Computed properties of In5GaAs2P2Sb2 (C2)

This crystal was built from In5GaP4Sb2 (C222; itself made from InP by substitution) by replacing 50% of the P by As in an ordered pattern.

r2SCAN: meta-GGA DFT (our DFT code), gave the structure
HSE06: hybrid DFT (our DFT code), relaxed for itself
PBEsol: plane-wave DFT (our DFT code), relaxed for itself

Computing times, on virtual CPUs of a shared AMD EPYC server
Method | k-points | One run
r2SCAN (our DFT code) | 4×4×4 | 98 s on 1 CPU
r2SCAN (VASP) | 4×4×4 | not given
PBEsol (our DFT code) | 4×4×4 | 68 s on 1 CPU
r2SCAN+rVV10 (our DFT code) | 4×4×4 | 67 s on 1 CPU
HSE06 (our DFT code) | 3×3×3 | 89 s on 2 CPUs
HISS (our DFT code) | 3×3×3 | 92 s on 2 CPUs
One run is the wall time to compute the 12-atom cell from scratch, at fixed geometry with those k-points, plus any analysis of its bands, orbitals and charges, which differs between methods. Semilocal runs correct the energies, forces and stresses of HSE06 (our DFT code) and HISS (our DFT code) for a coarse k-mesh, and a single run's time leaves them out.

Spin-orbit coupling is left out of the properties listed below, though the crystal holds Sb. The formation energy's elemental references include orthorhombic P. The HSE06 k-mesh is coarse, which can put its gap about 0.1 eV off.

data_In5GaAs2P2Sb2
_symmetry_space_group_name_H-M 'C2'
_symmetry_Int_Tables_number 5
_cell_length_a 18.316
_cell_length_b 6.116
_cell_length_c 6.114
_cell_angle_alpha 90
_cell_angle_beta 90.12
_cell_angle_gamma 90
loop_
_atom_site_label
_atom_site_fract_x
_atom_site_fract_y
_atom_site_fract_z
As1 0.0749 0.2381 0.2629
P1 0.4269 0.2604 0.2633
Ga1 0 0.9904 0.5
In1 0.3466 0.496 0.0104
In2 0.3439 0.0058 0.4919
In3 0 0.507 0
Sb1 0.2488 0.751 0.2443

Band gap (eV): r2SCAN gives 0.18, HSE06 gives 0.47, PBEsol gives 0.00
Formation energy (eV/atom): r2SCAN gives −0.302, HSE06 gives −0.280, PBEsol gives −0.139
Volume per atom (Å³): r2SCAN gives 28.54, HSE06 gives 28.51, PBEsol gives 28.19
Bulk modulus (GPa): PBEsol gives 55

The r2SCAN gap is so narrow that the bands may be crossed or inverted. The hybrid HISS in our DFT code disagrees on the band gap, giving 0.89 eV.

At 0 K, r2SCAN finds no imaginary vibration at the zone centre.